Relaxed structures: Ti2O

In Ti2O, every O atom was replaced by N, S or Se. Each began in the structure of Ti2O, and the atoms and the lattice relaxed within its symmetry.

Ti2N (P-3m1), relaxed in LDA (Quantum ESPRESSO):
{"group": "P-3m1", "cell": {"a": 2.946, "c": 4.706}, "sites": [["N", "1a", 0, 0, 0], ["Ti", "2d", "1/3", "2/3", 0.7548]]}

Ti2S (P-3m1), relaxed in PBEsol (VASP):
{"group": "P-3m1", "cell": {"a": 3.268, "c": 5.087}, "sites": [["S", "1a", 0, 0, 0], ["Ti", "2d", "1/3", "2/3", 0.7148]]}

Ti2S (P-3m1), relaxed in LDA (Quantum ESPRESSO):
{"group": "P-3m1", "cell": {"a": 3.247, "c": 5.013}, "sites": [["S", "1a", 0, 0, 0], ["Ti", "2d", "1/3", "2/3", 0.7161]]}

Ti2Se (P-3m1), relaxed in PBEsol (VASP):
{"group": "P-3m1", "cell": {"a": 3.278, "c": 5.536}, "sites": [["Se", "1a", 0, 0, 0], ["Ti", "2d", "1/3", "2/3", 0.6858]]}

Ti2Se (P-3m1), relaxed in LDA (Quantum ESPRESSO):
{"group": "P-3m1", "cell": {"a": 3.25, "c": 5.466}, "sites": [["Se", "1a", 0, 0, 0], ["Ti", "2d", "1/3", "2/3", 0.686]]}

Ti2N (P-3m1), held on the lattice of Ti2O, relaxed in PBEsol (VASP):
{"group": "P-3m1", "cell": {"a": 2.954, "c": 4.728}, "sites": [["N", "1a", 0, 0, 0], ["Ti", "2d", "1/3", "2/3", 0.7534]]}

Ti2N (P-3m1), held on the lattice of Ti2O, relaxed in LDA (Quantum ESPRESSO):
{"group": "P-3m1", "cell": {"a": 2.932, "c": 4.672}, "sites": [["N", "1a", 0, 0, 0], ["Ti", "2d", "1/3", "2/3", 0.7532]]}
